Relaxed structures: Y2CuAs2

In Y2CuAs2, one Y atom in 12 was replaced by La or Lu. All runs used one cell of 30 atoms, in which the atoms and the lattice relaxed.

Y2CuAs2 (P63/mmc), relaxed in PBEsol (our DFT code):
{"group": "P6_3/mmc", "cell": {"a": 4.074, "c": 14.126}, "sites": [["As", "2a", 0, 0, 0], ["As", "2c", "1/3", "2/3", 0.25], ["Cu", "2b", 0, 0, 0.25], ["Y", "4f", "1/3", "2/3", 0.6108]]}

Y2CuAs2 (P63/mmc), relaxed in vdW-DF3-opt1 (Quantum ESPRESSO):
{"group": "P6_3/mmc", "cell": {"a": 4.09, "c": 14.148}, "sites": [["As", "2a", 0, 0, 0], ["As", "2c", "1/3", "2/3", 0.25], ["Cu", "2b", 0, 0, 0.25], ["Y", "4f", "1/3", "2/3", 0.6108]]}

Y2CuAs2 (P63/mmc), relaxed in r2SCAN+SOC (our DFT code):
{"group": "P6_3/mmc", "cell": {"a": 4.101, "c": 14.404}, "sites": [["As", "2a", 0, 0, 0], ["As", "2d", "1/3", "2/3", 0.75], ["Cu", "2b", 0, 0, 0.25], ["Y", "4f", "1/3", "2/3", 0.1105]]}

Y2CuAs2 (P63/mmc), relaxed in HSE06 (our DFT code):
{"group": "P6_3/mmc", "cell": {"a": 4.117, "c": 14.277}, "sites": [["As", "2a", 0, 0, 0], ["As", "2c", "1/3", "2/3", 0.25], ["Cu", "2b", 0, 0, 0.25], ["Y", "4f", "1/3", "2/3", 0.6102]]}

La substituting for Y in Y2CuAs2 (P63/mmc), 1 in 12, relaxed in r2SCAN (our DFT code):
{"group": "P31m", "cell": {"a": 7.127, "c": 14.511}, "sites": [["As", "1a", 0, 0, 0.2484], ["As", "2b", "1/3", "2/3", 0.2485], ["As", "3c", 0, 0.336, 0.7529], ["As", "3c", 0, 0.6585, 0.4957], ["As", "3c", 0, 0.6668, 0.0009], ["Cu", "3c", 0, 0.6663, 0.2477], ["Cu", "3c", 0, 0.6666, 0.7554], ["La", "1a", 0, 0, 0.611], ["Y", "1a", 0, 0, 0.8917], ["Y", "2b", "1/3", "2/3", 0.6101], ["Y", "2b", "1/3", "2/3", 0.8915], ["Y", "3c", 0, 0.3304, 0.3866], ["Y", "3c", 0, 0.3335, 0.1102]]}

La substituting for Y in Y2CuAs2 (P63/mmc), 1 in 12, relaxed in PBEsol (our DFT code):
{"group": "P31m", "cell": {"a": 7.078, "c": 14.232}, "sites": [["As", "1a", 0, 0, 0.2482], ["As", "2b", "1/3", "2/3", 0.2485], ["As", "3c", 0, 0.3359, 0.7527], ["As", "3c", 0, 0.6587, 0.4957], ["As", "3c", 0, 0.6668, 0.0009], ["Cu", "3c", 0, 0.6662, 0.2478], ["Cu", "3c", 0, 0.6666, 0.7557], ["La", "1a", 0, 0, 0.6112], ["Y", "1a", 0, 0, 0.8914], ["Y", "2b", "1/3", "2/3", 0.6105], ["Y", "2b", "1/3", "2/3", 0.8913], ["Y", "3c", 0, 0.3302, 0.3862], ["Y", "3c", 0, 0.3335, 0.1105]]}

La substituting for Y in Y2CuAs2 (P63/mmc), 1 in 12, relaxed in vdW-DF3-opt1 (Quantum ESPRESSO):
{"group": "P31m", "cell": {"a": 7.108, "c": 14.258}, "sites": [["As", "1a", 0, 0, 0.2482], ["As", "2b", "1/3", "2/3", 0.2486], ["As", "3c", 0, 0.3362, 0.7526], ["As", "3c", 0, 0.6581, 0.4956], ["As", "3c", 0, 0.6668, 0.0009], ["Cu", "3c", 0, 0.6662, 0.2475], ["Cu", "3c", 0, 0.6668, 0.7562], ["La", "1a", 0, 0, 0.6111], ["Y", "1a", 0, 0, 0.8914], ["Y", "2b", "1/3", "2/3", 0.6106], ["Y", "2b", "1/3", "2/3", 0.8913], ["Y", "3c", 0, 0.3299, 0.3861], ["Y", "3c", 0, 0.3335, 0.1105]]}

La substituting for Y in Y2CuAs2 (P63/mmc), 1 in 12, relaxed in r2SCAN+SOC (our DFT code):
{"group": "P31m", "cell": {"a": 7.127, "c": 14.512}, "sites": [["As", "1a", 0, 0, 0.2484], ["As", "2b", "1/3", "2/3", 0.2485], ["As", "3c", 0, 0.3361, 0.7529], ["As", "3c", 0, 0.6585, 0.4957], ["As", "3c", 0, 0.6668, 0.0009], ["Cu", "3c", 0, 0.6663, 0.2477], ["Cu", "3c", 0, 0.6666, 0.7554], ["La", "1a", 0, 0, 0.611], ["Y", "1a", 0, 0, 0.8916], ["Y", "2b", "1/3", "2/3", 0.6101], ["Y", "2b", "1/3", "2/3", 0.8915], ["Y", "3c", 0, 0.3304, 0.3866], ["Y", "3c", 0, 0.3335, 0.1103]]}

La substituting for Y in Y2CuAs2 (P63/mmc), 1 in 12, relaxed in HSE06 (our DFT code):
{"group": "P31m", "cell": {"a": 7.154, "c": 14.383}, "sites": [["As", "1a", 0, 0, 0.2483], ["As", "2b", "1/3", "2/3", 0.2484], ["As", "3c", 0, 0.3359, 0.7529], ["As", "3c", 0, 0.6584, 0.4957], ["As", "3c", 0, 0.6668, 0.0009], ["Cu", "3c", 0, 0.6662, 0.2481], ["Cu", "3c", 0, 0.6665, 0.7552], ["La", "1a", 0, 0, 0.6105], ["Y", "1a", 0, 0, 0.892], ["Y", "2b", "1/3", "2/3", 0.6098], ["Y", "2b", "1/3", "2/3", 0.8918], ["Y", "3c", 0, 0.3302, 0.3871], ["Y", "3c", 0, 0.3335, 0.1099]]}

Lu substituting for Y in Y2CuAs2 (P63/mmc), 1 in 12, relaxed in r2SCAN (our DFT code):
{"group": "P31m", "cell": {"a": 7.095, "c": 14.36}, "sites": [["As", "1a", 0, 0, 0.2505], ["As", "2b", "1/3", "2/3", 0.2506], ["As", "3c", 0, 0.3327, 0.749], ["As", "3c", 0, 0.6666, 0.9996], ["As", "3c", 0, 0.6708, 0.502], ["Cu", "3c", 0, 0.6669, 0.2511], ["Cu", "3c", 0, 0.6673, 0.7473], ["Lu", "1a", 0, 0, 0.6103], ["Y", "1a", 0, 0, 0.8887], ["Y", "2b", "1/3", "2/3", 0.6106], ["Y", "2b", "1/3", "2/3", 0.8887], ["Y", "3c", 0, 0.3333, 0.1107], ["Y", "3c", 0, 0.3349, 0.3905]]}

Lu substituting for Y in Y2CuAs2 (P63/mmc), 1 in 12, relaxed in PBEsol (our DFT code):
{"group": "P31m", "cell": {"a": 7.049, "c": 14.084}, "sites": [["As", "1a", 0, 0, 0.2506], ["As", "2b", "1/3", "2/3", 0.2507], ["As", "3c", 0, 0.3328, 0.749], ["As", "3c", 0, 0.6666, 0.9996], ["As", "3c", 0, 0.6706, 0.5019], ["Cu", "3c", 0, 0.6669, 0.2508], ["Cu", "3c", 0, 0.6673, 0.7475], ["Lu", "1a", 0, 0, 0.6108], ["Y", "1a", 0, 0, 0.8884], ["Y", "2b", "1/3", "2/3", 0.6108], ["Y", "2b", "1/3", "2/3", 0.8884], ["Y", "3c", 0, 0.3333, 0.1109], ["Y", "3c", 0, 0.335, 0.3903]]}

Lu substituting for Y in Y2CuAs2 (P63/mmc), 1 in 12, relaxed in r2SCAN+SOC (our DFT code):
{"group": "P31m", "cell": {"a": 7.095, "c": 14.36}, "sites": [["As", "1a", 0, 0, 0.2505], ["As", "2b", "1/3", "2/3", 0.2507], ["As", "3c", 0, 0.3327, 0.749], ["As", "3c", 0, 0.6666, 0.9996], ["As", "3c", 0, 0.6709, 0.5021], ["Cu", "3c", 0, 0.6669, 0.2511], ["Cu", "3c", 0, 0.6674, 0.7472], ["Lu", "1a", 0, 0, 0.6104], ["Y", "1a", 0, 0, 0.8886], ["Y", "2b", "1/3", "2/3", 0.6106], ["Y", "2b", "1/3", "2/3", 0.8886], ["Y", "3c", 0, 0.3333, 0.1107], ["Y", "3c", 0, 0.335, 0.3906]]}

Lu substituting for Y in Y2CuAs2 (P63/mmc), 1 in 12, relaxed in HSE06 (our DFT code):
{"group": "P31m", "cell": {"a": 7.124, "c": 14.245}, "sites": [["As", "1a", 0, 0, 0.2505], ["As", "2b", "1/3", "2/3", 0.2506], ["As", "3c", 0, 0.3329, 0.7492], ["As", "3c", 0, 0.6666, 0.9997], ["As", "3c", 0, 0.6698, 0.5016], ["Cu", "3c", 0, 0.6669, 0.2505], ["Cu", "3c", 0, 0.6671, 0.7483], ["Lu", "1a", 0, 0, 0.61], ["Y", "1a", 0, 0, 0.8892], ["Y", "2b", "1/3", "2/3", 0.6103], ["Y", "2b", "1/3", "2/3", 0.8892], ["Y", "3c", 0, 0.3333, 0.1102], ["Y", "3c", 0, 0.3346, 0.3906]]}
